Relaxed structures: MgLa2Ni4Ge3

One point defect at a time was put into MgLa2Ni4Ge3: La vacancy; Ni-on-La antisite. The perfect cell has 30 atoms. Its lattice was held, and the atoms relaxed.

MgLa2Ni4Ge3 (P-4m2), relaxed in r2SCAN+rVV10:
{"group": "P-4m2", "cell": {"a": 4.164, "c": 9.936}, "sites": [["Ge", "1b", 0.5, 0.5, 0], ["Ge", "2g", 0, 0.5, 0.6205], ["La", "2g", 0, 0.5, 0.258], ["Mg", "1a", 0, 0, 0], ["Ni", "1c", 0.5, 0.5, 0.5], ["Ni", "1d", 0, 0, 0.5], ["Ni", "2g", 0, 0.5, 0.861]]}

A neutral La vacancy in MgLa2Ni4Ge3 (P-4m2), 30-atom cell, relaxed in r2SCAN:
29
Lattice="4.1805 -4.1805 0 4.1805 8.361 0 0 0 9.9689" pbc="T T T"
Ge 2.144 -2.112 0.009
Ge 2.09 2.09 0.018
Ge 6.217 2.112 0.009
Mg 4.166 4.448 0.168
Mg 4.195 8.094 0.168
Ni 2.159 -0.02 1.389
Ni 6.202 0.02 1.389
Ni 6.271 4.18 1.42
La 4.183 -2.112 2.546
La 4.179 2.112 2.546
Ge 2.106 0.001 3.763
Ge 6.255 -0.001 3.763
Ge 6.271 4.18 3.786
Ni 2.116 -2.084 4.947
Ni 0.013 0.015 4.934
Ni 6.245 2.084 4.947
Ni 4.167 4.165 4.934
Ni 4.181 0 4.998
Ni 2.09 2.09 4.982
Ge 4.181 6.271 6.066
Ge 4.195 -2.09 6.191
Ge 4.166 2.09 6.191
La 2.077 -0.023 7.409
La 2.104 4.204 7.409
La 6.271 4.18 7.41
Ni 4.181 6.271 8.44
Ni 4.216 -2.211 8.633
Ni 4.145 2.211 8.633
Mg 4.181 0 9.92

A neutral La vacancy in MgLa2Ni4Ge3 (P-4m2), 30-atom cell, relaxed in PBEsol:
29
Lattice="4.1479 -4.1479 0 4.1479 8.2958 0 0 0 9.8822" pbc="T T T"
Ge 2.126 -2.097 0.005
Ge 2.074 2.074 0.018
Ge 6.169 2.097 0.005
Mg 4.124 4.392 0.166
Mg 4.172 8.052 0.166
Ni 2.154 -0.017 1.378
Ni 6.142 0.017 1.378
Ni 6.222 4.148 1.394
La 4.155 -2.085 2.527
La 4.14 2.085 2.527
Ge 2.082 -0.006 3.729
Ge 6.214 0.006 3.729
Ge 6.222 4.148 3.733
Ni 4.154 -4.116 4.901
Ni 2.112 -2.075 4.912
Ni 2.074 2.074 4.94
Ni 6.183 2.075 4.912
Ni 4.142 4.116 4.901
Ni 4.148 0 4.955
Ge 4.148 6.222 6.008
Ge 4.167 -2.065 6.157
Ge 4.129 2.065 6.157
La 2.053 -0.028 7.339
La 6.222 4.148 7.346
La 2.095 4.176 7.339
Ni 4.148 6.222 8.368
Ni 4.185 -2.201 8.555
Ni 4.11 2.201 8.555
Mg 4.148 0 9.814

A neutral La vacancy in MgLa2Ni4Ge3 (P-4m2), 30-atom cell, relaxed in r2SCAN+rVV10:
29
Lattice="4.164 -4.164 0 4.164 8.328 0 0 0 9.9362" pbc="T T T"
Ge 2.135 -2.103 0.009
Ge 2.082 2.082 0.018
Ge 6.193 2.103 0.009
Mg 4.148 4.429 0.172
Mg 4.18 8.063 0.172
Ni 2.152 -0.021 1.384
Ni 6.176 0.021 1.384
Ni 6.246 4.164 1.413
La 4.167 -2.102 2.537
La 4.161 2.102 2.537
Ge 2.095 -0.002 3.748
Ge 6.233 0.002 3.748
Ge 6.246 4.164 3.766
Ni 2.105 -2.079 4.93
Ni 0.011 0.012 4.917
Ni 6.223 2.079 4.93
Ni 4.153 4.152 4.917
Ni 4.164 0 4.981
Ni 2.082 2.082 4.965
Ge 4.164 6.246 6.052
Ge 4.177 -2.083 6.172
Ge 4.151 2.083 6.172
La 2.07 -0.023 7.386
La 2.094 4.187 7.386
La 6.246 4.164 7.39
Ni 4.164 6.246 8.417
Ni 4.199 -2.205 8.603
Ni 4.129 2.205 8.603
Mg 4.164 0 9.883

A neutral Ni-on-La antisite in MgLa2Ni4Ge3 (P-4m2), 30-atom cell, relaxed in r2SCAN:
30
Lattice="4.1805 -4.1805 0 4.1805 8.361 0 0 0 9.9689" pbc="T T T"
Ge 2.09 2.09 0.013
Mg 4.153 4.414 0.131
Mg 4.208 8.128 0.131
Ni 6.271 4.18 1.339
Ni 2.14 -0.06 1.384
Ni 6.221 0.06 1.384
La 4.194 -2.106 2.544
La 4.167 2.106 2.544
Ni 4.181 6.271 3.487
Ge 2.044 -0.064 3.738
Ge 2.137 4.244 3.738
Ge 6.271 4.18 3.67
Ni 4.181 0 4.949
Ni 2.09 2.09 4.939
Ni 6.274 2.135 4.914
Ni 4.218 4.202 4.904
Ni 8.324 4.159 4.904
Ni 6.268 6.226 4.914
Ge 4.169 -2.121 6.135
Ge 4.192 2.121 6.135
Ge 4.181 6.271 6.104
La 2.099 -0.012 7.357
La 6.262 0.012 7.357
La 6.271 4.18 7.399
Ni 4.181 6.271 8.455
Ni 4.24 -2.189 8.589
Ni 4.121 2.189 8.589
Ge 2.152 -2.108 9.932
Mg 4.181 0 9.92
Ge 6.209 2.108 9.932

A neutral Ni-on-La antisite in MgLa2Ni4Ge3 (P-4m2), 30-atom cell, relaxed in PBEsol:
30
Lattice="4.1479 -4.1479 0 4.1479 8.2958 0 0 0 9.8822" pbc="T T T"
Ge 2.074 2.074 0.022
Mg 4.111 4.363 0.135
Mg 4.185 8.08 0.135
Ni 6.222 4.148 1.313
Ni 2.132 -0.061 1.379
Ni 6.164 0.061 1.379
La 4.166 -2.08 2.529
La 4.13 2.08 2.529
Ni 4.148 6.222 3.401
Ge 6.222 4.148 3.616
Ge 2.024 -0.064 3.712
Ge 2.124 4.212 3.712
Ni 4.148 0 4.909
Ni 2.074 2.074 4.899
Ni 6.225 2.129 4.877
Ni 8.246 4.13 4.867
Ni 4.198 4.166 4.867
Ni 6.218 6.166 4.877
Ge 4.137 -2.101 6.094
Ge 4.158 2.101 6.094
Ge 4.148 6.222 6.055
La 2.079 -0.014 7.291
La 6.217 0.014 7.291
La 6.222 4.148 7.339
Ni 4.148 6.222 8.388
Ni 4.213 -2.178 8.509
Ni 4.083 2.178 8.509
Ge 2.136 -2.092 9.841
Mg 4.148 0 9.822
Ge 6.159 2.092 9.841

A neutral Ni-on-La antisite in MgLa2Ni4Ge3 (P-4m2), 30-atom cell, relaxed in r2SCAN+rVV10:
30
Lattice="4.164 -4.164 0 4.164 8.328 0 0 0 9.9362" pbc="T T T"
Ge 2.082 2.082 0.016
Mg 4.137 4.393 0.135
Mg 4.191 8.099 0.135
Ni 6.246 4.164 1.336
Ni 2.131 -0.062 1.382
Ni 6.197 0.062 1.382
La 4.178 -2.096 2.537
La 4.15 2.096 2.537
Ni 4.164 6.246 3.44
Ge 2.035 -0.063 3.726
Ge 2.129 4.227 3.726
Ge 6.246 4.164 3.654
Ni 4.164 0 4.932
Ni 2.082 2.082 4.923
Ni 6.258 2.128 4.897
Ni 8.289 4.133 4.887
Ni 4.203 4.195 4.887
Ni 6.234 6.2 4.897
Ge 4.15 -2.115 6.114
Ge 4.178 2.115 6.114
Ge 4.164 6.246 6.094
La 2.092 -0.012 7.336
La 6.236 0.012 7.336
La 6.246 4.164 7.378
Ni 4.164 6.246 8.436
Ni 4.223 -2.182 8.559
Ni 4.105 2.182 8.559
Ge 2.142 -2.1 9.901
Mg 4.164 0 9.887
Ge 6.186 2.1 9.901
